Relaxed structures: TiSnS2Se2

One point defect at a time was put into TiSnS2Se2: S-on-Ti antisite; Se vacancy (site 3 of 3); Sn vacancy (next to 4 S and 2 Se). The perfect cell has 36 atoms. Its lattice was held, and the atoms relaxed.

TiSnS2Se2 (Cm), relaxed in r2SCAN:
{"group": "Cm", "cell": {"a": 12.884, "b": 7.14, "c": 7.535, "beta": 124.83}, "sites": [["S", "2a", 0.1241, 0.5, 0.8446], ["S", "2a", 0.1283, 0, 0.4082], ["S", "4b", 0.3846, 0.2456, 0.3852], ["Se", "2a", 0.1199, 0, 0.8641], ["Se", "2a", 0.1365, 0.5, 0.3906], ["Se", "4b", 0.3672, 0.2651, 0.8676], ["Sn", "2a", 0.3802, 0, 0.6323], ["Sn", "2a", 0.3806, 0, 0.1291], ["Ti", "4b", 0.1135, 0.2475, 0.6127]]}

TiSnS2Se2 (Cm), relaxed in PBEsol:
{"group": "Cm", "cell": {"a": 12.889, "b": 6.865, "c": 7.543, "beta": 124.82}, "sites": [["S", "2a", 0.1257, 0.5, 0.8496], ["S", "2a", 0.1308, 0, 0.4076], ["S", "4b", 0.3866, 0.2571, 0.3875], ["Se", "2a", 0.1207, 0, 0.8675], ["Se", "2a", 0.1377, 0.5, 0.3889], ["Se", "4b", 0.3629, 0.281, 0.8632], ["Sn", "2a", 0.3815, 0, 0.1317], ["Sn", "2a", 0.3819, 0, 0.6329], ["Ti", "4b", 0.1113, 0.2474, 0.6103]]}

A neutral S-on-Ti antisite in TiSnS2Se2 (Cm), 36-atom cell, relaxed in r2SCAN:
36
Lattice="-4.4012 0 6.1157 8.688 0 6.0344 2.1434 10.7101 6.0751" pbc="T T T"
S -1.217 1.802 3.749
Se 2.211 3.561 3.802
Se 6.384 3.468 6.747
Se -0.224 0.055 6.832
Se -0.099 7.155 6.833
Se -3.222 1.706 6.926
Se 3.268 1.782 6.853
Se 3.257 5.218 6.858
Se 3.312 9.051 6.907
S -0.161 3.629 6.966
Sn 8.646 3.552 8.307
Ti 5.547 5.393 8.254
Ti 5.407 1.873 8.442
Ti -0.956 2.024 8.417
Ti -1.123 5.528 8.417
Sn 2.127 7.061 8.413
S 5.205 9.121 8.374
S 4.461 10.679 9.624
S 4.418 3.566 9.707
S 0.947 1.756 9.84
S 0.913 5.306 9.811
S 7.455 5.318 9.764
S -2.089 7.142 9.803
Se 4.382 7.109 9.846
S 7.549 8.935 9.845
S 0.939 8.843 9.855
Sn 6.451 3.559 11.35
Sn -0.018 7.046 11.425
Sn 6.538 10.626 11.372
Se 5.424 5.455 12.938
S 1.994 7.01 13.001
Se 5.468 8.787 12.977
S 8.536 10.698 13.078
Sn 4.155 10.623 14.398
Ti 7.639 9.075 14.496
Se 6.508 10.694 15.976

A neutral S-on-Ti antisite in TiSnS2Se2 (Cm), 36-atom cell, relaxed in PBEsol:
36
Lattice="-4.4077 0 6.1209 8.6936 0 6.0343 2.1429 10.298 6.0776" pbc="T T T"
S 2.31 0.022 3.548
S -1.234 1.649 3.747
Se 2.214 3.444 3.823
Se 6.396 3.348 6.714
Se -0.224 0.044 6.829
Se -0.107 6.888 6.804
Se 3.301 1.817 6.898
Se 3.293 4.923 6.876
Se 3.314 8.829 6.902
Se -3.168 1.552 6.956
S -0.174 3.496 6.956
Sn 8.633 3.416 8.304
Ti 5.542 5.125 8.314
Ti 5.481 1.735 8.428
Ti -1.059 5.259 8.432
Sn 2.132 6.826 8.386
S 5.304 8.679 8.374
Ti -0.944 1.926 8.47
S 4.403 3.42 9.707
S 0.921 5.088 9.829
S 7.453 5.191 9.756
S -2.111 6.865 9.803
S 7.389 8.476 9.759
S 0.938 8.606 9.847
S 0.967 1.74 9.856
Se 4.406 6.843 9.861
Sn 6.43 3.444 11.332
Sn 6.44 10.235 11.326
Sn -0.053 6.827 11.437
Se 5.457 5.364 12.983
Se 5.495 8.354 12.995
S 8.482 10.268 13.03
S 1.95 6.827 13.077
Sn 4.141 10.207 14.398
Ti 7.681 8.662 14.535
Se 6.464 10.27 15.973

A neutral Se vacancy (site 3 of 3) in TiSnS2Se2 (Cm), 36-atom cell, relaxed in r2SCAN:
35
Lattice="-4.4012 0 6.1157 8.688 0 6.0344 2.1434 10.7101 6.0751" pbc="T T T"
S 2.29 0 3.685
S -1.31 1.777 3.705
Se 2.24 3.552 3.876
Sn 4.293 0 5.355
Se -0.2 0 6.748
Se 6.515 3.721 6.666
Se -0.029 6.989 6.707
Se -3.253 1.658 6.94
Se 3.36 5.245 6.909
Se 3.291 9.053 6.9
Se 3.299 1.916 7.024
S -0.206 3.521 7.003
S 6.213 0 7.144
Ti 5.603 2.12 8.145
Sn 1.883 0 8.251
Ti -1.121 1.759 8.447
Sn 8.703 3.574 8.357
Ti 5.508 5.526 8.416
Sn 2.158 7.137 8.398
Ti 5.424 8.951 8.407
Ti -1.037 5.184 8.457
S 4.486 3.566 9.657
S -2.059 7.144 9.697
S 0.899 1.758 9.831
S 0.938 5.342 9.816
S 7.483 5.368 9.775
S 0.833 8.933 9.78
S 7.443 8.952 9.79
Se 4.383 7.158 9.951
Sn 6.427 3.567 11.347
Sn -0.118 7.143 11.388
Se 5.504 5.465 12.984
S 1.937 7.189 13.078
Se 5.442 8.794 13.099
Ti 7.746 8.59 14.22

A neutral Se vacancy (site 3 of 3) in TiSnS2Se2 (Cm), 36-atom cell, relaxed in PBEsol:
35
Lattice="-4.4077 0 6.1209 8.6936 0 6.0343 2.1429 10.298 6.0776" pbc="T T T"
S 2.246 0 3.681
S -1.336 1.642 3.71
Se 2.248 3.426 3.907
Sn 4.258 0 5.332
Se 6.539 3.603 6.647
Se -0.21 0 6.736
Se -0.012 6.695 6.69
Se 3.376 4.972 6.917
Se 3.303 8.771 6.938
Se -3.248 1.527 6.981
Se 3.319 1.931 7.025
S -0.22 3.387 6.989
S 6.243 0 7.084
Ti 5.632 2.029 8.135
Sn 1.894 0 8.248
Sn 8.704 3.44 8.379
Ti 5.52 5.306 8.432
Sn 2.154 6.858 8.423
Ti 5.454 8.605 8.423
Ti -1.096 1.693 8.467
Ti -1.031 4.992 8.475
S 4.462 3.409 9.651
S -2.089 6.889 9.694
S 0.881 1.75 9.832
S 0.928 5.078 9.833
S 7.479 5.22 9.79
S 7.432 8.548 9.788
S 0.807 8.656 9.788
Se 4.391 6.872 9.984
Sn 6.392 3.421 11.341
Sn -0.158 6.877 11.384
Se 5.519 5.326 12.994
S 1.923 6.911 13.067
Se 5.462 8.367 13.102
Ti 7.775 8.269 14.213

A neutral Sn vacancy (next to 4 S and 2 Se) in TiSnS2Se2 (Cm), 36-atom cell, relaxed in r2SCAN:
35
Lattice="-4.4012 0 6.1157 8.688 0 6.0344 2.1434 10.7101 6.0751" pbc="T T T"
S 2.416 0 3.556
S -1.229 1.806 3.713
Se 2.28 3.567 3.778
S 4.898 0 6.383
Se -0.034 0 6.786
Se 3.516 1.707 6.813
Se -3.152 1.726 6.916
Se 6.4 3.466 6.857
S -0.129 3.618 6.938
Se 3.306 5.194 6.915
Se -0.145 7.244 6.898
Se 3.392 8.984 6.875
Sn 8.675 3.568 8.291
Ti 5.538 5.496 8.324
Sn 2.13 7.142 8.332
Ti -1.007 5.214 8.365
Sn 2.038 0 8.533
Ti -0.91 1.689 8.528
Ti 5.634 9.021 8.487
Ti 5.33 2.018 8.657
S 7.617 8.754 9.618
S 1.073 1.956 9.658
S 4.365 3.67 9.804
S 7.479 5.325 9.804
S 0.934 5.385 9.845
S -2.18 7.04 9.845
S 0.914 8.904 9.788
Se 4.414 0 9.927
Se 4.423 7.144 9.853
Sn 6.506 3.614 11.408
Sn -0.039 7.096 11.448
Se 5.659 9.003 12.888
Se 5.449 5.516 12.99
S 2.014 7.092 13.013
Ti 7.473 8.692 14.732

A neutral Sn vacancy (next to 4 S and 2 Se) in TiSnS2Se2 (Cm), 36-atom cell, relaxed in PBEsol:
35
Lattice="-4.4077 0 6.1209 8.6936 0 6.0343 2.1429 10.298 6.0776" pbc="T T T"
S 2.346 0 3.48
S -1.226 1.683 3.717
Se 2.279 3.445 3.777
S 5.053 0 6.581
Se -0.065 0 6.73
Se 3.588 1.72 6.817
Se 6.406 3.253 6.841
Se -3.107 1.607 6.942
S -0.157 3.512 6.924
Se 3.295 4.876 6.932
Se -0.145 7.045 6.885
Se 3.444 8.691 6.898
Sn 8.667 3.45 8.286
Ti 5.527 5.225 8.326
Sn 2.117 6.848 8.329
Ti -1.024 5.073 8.369
Sn 2.019 0 8.45
Ti -0.887 1.66 8.504
Ti 5.664 8.638 8.461
Ti 5.363 1.83 8.691
S 7.612 8.386 9.626
S 1.061 1.912 9.67
S 4.341 3.5 9.796
S 0.901 5.102 9.839
S 7.451 5.196 9.795
S -2.21 6.798 9.839
S 0.917 8.615 9.795
Se 4.422 6.853 9.854
Se 4.344 0 10.049
Sn 6.456 3.505 11.384
Sn -0.095 6.793 11.427
Se 5.731 8.578 12.894
Se 5.438 5.422 13.01
S 1.986 6.786 13.002
Ti 7.506 8.468 14.769
